Orthorhombic TaWMoN3 from first principles

The starting structure is that of WN (P-6m2), with 1/3 of the W replaced by Ta and 1/3 of the W replaced by Mo in one ordered arrangement.

Method
The geometry is from PBEsol (VASP, 520 eV cutoff) under symmetry constraints. Values from the machine-learned potential SevenNet-l3i5 follow a separate relaxation.

Computing times, on virtual CPUs of a shared server
Method | k-points | One run
PBEsol (VASP) | 12×4×7 | 3 min on 2 CPUs
MS2 (VASP) | 12×4×7 | 2.1 min on 12 CPUs
SevenNet-l3i5 | n/a | 1.4 s on 1 CPU
One run is the wall time to compute the 12-atom cell from scratch, at fixed geometry with those k-points, plus any analysis of its bands, orbitals and charges, which differs between methods.

The density of states is a broadened average over interpolated bands, and can be 20% or more from the value at the Fermi level itself.

Properties
Method | Formation energy (eV/atom) | Volume per atom (Å³) | Density of states within 0.4 eV of E_F (states/eV per atom)
PBEsol | −0.713 | 10.23 | 0.45
SevenNet-l3i5 | −0.520 | 10.41 | n/a

It has no band gap in PBEsol, and the states at the Fermi level are mainly Mo d and W d.

Stability
At 0 K, SevenNet-l3i5 finds it unstable, with imaginary vibration at the zone centre (down to 52i cm⁻¹).

Structure
data_TaWMoN3
_symmetry_space_group_name_H-M 'Pmn21'
_symmetry_Int_Tables_number 31
_cell_length_a 2.877
_cell_length_b 8.55
_cell_length_c 4.991
_cell_angle_alpha 90
_cell_angle_beta 90
_cell_angle_gamma 90
loop_
_atom_site_label
_atom_site_fract_x
_atom_site_fract_y
_atom_site_fract_z
N1 0 0.1676 0.3301
N2 0 0.5036 0.3321
N3 0 0.8314 0.3373
Mo1 0 0.6655 0.0025
Ta1 0 0.9986 0.0002
W1 0 0.336 0.9977